Relaxed structures: ScInN2

A uniaxial stress strained ScInN2 along [0001]. Positive strain is tensile. Indices refer to the conventional cell of the ordered crystal (R-3m). On the cubic axes of the simpler crystal in which Sc and In aren't told apart, [0001] is of the type <111>. The atoms and the rest of the lattice relaxed, so that the only stress is the imposed one.

ScInN2 (R-3m), -1.5% uniaxial strain along [0001], relaxed in PBE:
{"group": "R-3m", "cell": {"a": 3.292, "c": 15.513}, "sites": [["In", "3b", 0, 0, 0.5], ["N", "6c", 0, 0, 0.2546], ["Sc", "3a", 0, 0, 0]]}

ScInN2 (R-3m), +3% uniaxial strain along [0001], relaxed in PBE:
{"group": "R-3m", "cell": {"a": 3.265, "c": 16.221}, "sites": [["In", "3b", 0, 0, 0.5], ["N", "6c", 0, 0, 0.2546], ["Sc", "3a", 0, 0, 0]]}

ScInN2 (R-3m), +3% uniaxial strain along [0001], other dimensions held, relaxed in PBE:
{"group": "R-3m", "cell": {"a": 3.283, "c": 16.221}, "sites": [["In", "3b", 0, 0, 0.5], ["N", "6c", 0, 0, 0.2546], ["Sc", "3a", 0, 0, 0]]}
